Relaxed structures: SiBiTe3

In SiBiTe3, every Si atom was replaced by Ge or Sn. Each began in the structure of SiBiTe3, and the atoms and the lattice relaxed within its symmetry.

SiBiTe3 (R-3), relaxed in r2SCAN+D3(BJ) (our DFT code):
{"group": "R-3", "cell": {"a": 7.297, "c": 21.838}, "sites": [["Bi", "6c", 0, 0, 0.167], ["Si", "6c", 0, 0, 0.4471], ["Te", "18f", 0.0017, 0.3268, 0.591]]}

SiBiTe3 (R-3), relaxed in PBEsol+D3(BJ) (GPAW):
{"group": "R-3", "cell": {"a": 7.162, "c": 20.226}, "sites": [["Bi", "6c", 0, 0, 0.1666], ["Si", "6c", 0, 0, 0.4431], ["Te", "18f", 0.0007, 0.6686, 0.5987]]}

SiBiTe3 (R-3), relaxed in SCAN+rVV10 (VASP):
{"group": "R-3", "cell": {"a": 7.293, "c": 21.759}, "sites": [["Bi", "6c", 0, 0, 0.1671], ["Si", "6c", 0, 0, 0.447], ["Te", "18f", 0.0019, 0.3273, 0.5915]]}

SiBiTe3 (R-3), relaxed in r2SCAN+D3(BJ)-ATM (our DFT code):
{"group": "R-3", "cell": {"a": 7.307, "c": 21.979}, "sites": [["Bi", "6c", 0, 0, 0.167], ["Si", "6c", 0, 0, 0.4474], ["Te", "18f", 0.0016, 0.3266, 0.5904]]}

SiBiTe3 (R-3), relaxed in HSE06+D3(BJ) (our DFT code):
{"group": "R-3", "cell": {"a": 7.18, "c": 20.748}, "sites": [["Bi", "6c", 0, 0, 0.1671], ["Si", "6c", 0, 0, 0.4447], ["Te", "18f", 0.0017, 0.672, 0.5953]]}

SiBiTe3 (R-3), relaxed in LDA (CP2K):
{"group": "R-3", "cell": {"a": 7.241, "c": 21.008}, "sites": [["Bi", "6c", 0, 0, 0.1668], ["Si", "6c", 0, 0, 0.4455], ["Te", "18f", 0.0012, 0.329, 0.5944]]}

GeBiTe3 (R-3), relaxed in r2SCAN+D3(BJ) (our DFT code):
{"group": "R-3", "cell": {"a": 7.362, "c": 21.693}, "sites": [["Bi", "6c", 0, 0, 0.1667], ["Ge", "6c", 0, 0, 0.4445], ["Te", "18f", 0.0003, 0.3347, 0.5925]]}

GeBiTe3 (R-3), relaxed in PBEsol+D3(BJ) (GPAW):
{"group": "R-3", "cell": {"a": 7.232, "c": 19.996}, "sites": [["Bi", "6c", 0, 0, 0.1657], ["Ge", "6c", 0, 0, 0.4399], ["Te", "18f", 0.0023, 0.6603, 0.3989]]}

GeBiTe3 (R-3), relaxed in SCAN+rVV10 (VASP):
{"group": "R-3", "cell": {"a": 7.358, "c": 21.476}, "sites": [["Bi", "6c", 0, 0, 0.1664], ["Ge", "6c", 0, 0, 0.4439], ["Te", "18f", 0.0002, 0.6649, 0.4064]]}

GeBiTe3 (R-3), relaxed in r2SCAN+D3(BJ)-ATM (our DFT code):
{"group": "R-3", "cell": {"a": 7.371, "c": 21.829}, "sites": [["Bi", "6c", 0, 0, 0.1667], ["Ge", "6c", 0, 0, 0.4448], ["Te", "18f", 0.0002, 0.3345, 0.592]]}

GeBiTe3 (R-3), relaxed in HSE06+D3(BJ) (our DFT code):
{"group": "R-3", "cell": {"a": 7.245, "c": 20.62}, "sites": [["Bi", "6c", 0, 0, 0.1666], ["Ge", "6c", 0, 0, 0.4419], ["Te", "18f", 0.0003, 0.6625, 0.403]]}

SnBiTe3 (R-3), relaxed in r2SCAN+D3(BJ) (our DFT code):
{"group": "R-3", "cell": {"a": 7.503, "c": 22.044}, "sites": [["Bi", "6c", 0, 0, 0.1663], ["Sn", "6c", 0, 0, 0.4378], ["Te", "18f", 0.0041, 0.3591, 0.4062]]}

SnBiTe3 (R-3), relaxed in rVV10 (our DFT code):
{"group": "R-3", "cell": {"a": 7.656, "c": 21.736}, "sites": [["Bi", "6c", 0, 0, 0.1669], ["Sn", "6c", 0, 0, 0.4356], ["Te", "18f", 0.0027, 0.3598, 0.4031]]}

SnBiTe3 (R-3), relaxed in PBEsol+D3(BJ) (GPAW):
{"group": "R-3", "cell": {"a": 7.331, "c": 20.558}, "sites": [["Bi", "6c", 0, 0, 0.1643], ["Sn", "6c", 0, 0, 0.4338], ["Te", "18f", 0.0092, 0.6413, 0.3986]]}

SnBiTe3 (R-3), relaxed in SCAN+rVV10 (VASP):
{"group": "R-3", "cell": {"a": 7.495, "c": 21.824}, "sites": [["Bi", "6c", 0, 0, 0.1653], ["Sn", "6c", 0, 0, 0.4371], ["Te", "18f", 0.0066, 0.3618, 0.405]]}

SnBiTe3 (R-3), relaxed in r2SCAN+D3(BJ)-ATM (our DFT code):
{"group": "R-3", "cell": {"a": 7.512, "c": 22.16}, "sites": [["Bi", "6c", 0, 0, 0.1664], ["Sn", "6c", 0, 0, 0.4381], ["Te", "18f", 0.004, 0.6451, 0.4067]]}

SnBiTe3 (R-3), relaxed in HSE06+D3(BJ) (our DFT code):
{"group": "R-3", "cell": {"a": 7.366, "c": 21.045}, "sites": [["Bi", "6c", 0, 0, 0.1659], ["Sn", "6c", 0, 0, 0.4354], ["Te", "18f", 0.006, 0.363, 0.4021]]}

SnBiTe3 (R-3), relaxed in LDA (CP2K):
{"group": "R-3", "cell": {"a": 7.434, "c": 21.175}, "sites": [["Bi", "6c", 0, 0, 0.1661], ["Sn", "6c", 0, 0, 0.4366], ["Te", "18f", 0.0044, 0.3598, 0.4026]]}

GeBiTe3 (R-3), held on the lattice of SiBiTe3, relaxed in r2SCAN+D3(BJ) (our DFT code):
{"group": "R-3", "cell": {"a": 7.297, "c": 21.837}, "sites": [["Bi", "6c", 0, 0, 0.1666], ["Ge", "6c", 0, 0, 0.4448], ["Te", "18f", 0.0002, 0.664, 0.4073]]}

GeBiTe3 (R-3), held on the lattice of SiBiTe3, relaxed in rVV10 (our DFT code):
{"group": "R-3", "cell": {"a": 7.436, "c": 21.5}, "sites": [["Bi", "6c", 0, 0, 0.1667], ["Ge", "6c", 0, 0, 0.4426], ["Te", "18f", 0.0007, 0.6622, 0.5962]]}

GeBiTe3 (R-3), held on the lattice of SiBiTe3, relaxed in PBEsol+D3(BJ) (GPAW):
{"group": "R-3", "cell": {"a": 7.162, "c": 20.227}, "sites": [["Bi", "6c", 0, 0, 0.1653], ["Ge", "6c", 0, 0, 0.4405], ["Te", "18f", 0.0034, 0.6592, 0.399]]}

GeBiTe3 (R-3), held on the lattice of SiBiTe3, relaxed in SCAN+rVV10 (VASP):
{"group": "R-3", "cell": {"a": 7.293, "c": 21.763}, "sites": [["Bi", "6c", 0, 0, 0.1663], ["Ge", "6c", 0, 0, 0.4446], ["Te", "18f", 0.0008, 0.3372, 0.4067]]}

GeBiTe3 (R-3), held on the lattice of SiBiTe3, relaxed in r2SCAN+D3(BJ)-ATM (our DFT code):
{"group": "R-3", "cell": {"a": 7.306, "c": 21.98}, "sites": [["Bi", "6c", 0, 0, 0.1666], ["Ge", "6c", 0, 0, 0.4451], ["Te", "18f", 0.0001, 0.6643, 0.4079]]}

GeBiTe3 (R-3), held on the lattice of SiBiTe3, relaxed in HSE06+D3(BJ) (our DFT code):
{"group": "R-3", "cell": {"a": 7.181, "c": 20.746}, "sites": [["Bi", "6c", 0, 0, 0.1663], ["Ge", "6c", 0, 0, 0.4422], ["Te", "18f", 0.0011, 0.3398, 0.4028]]}
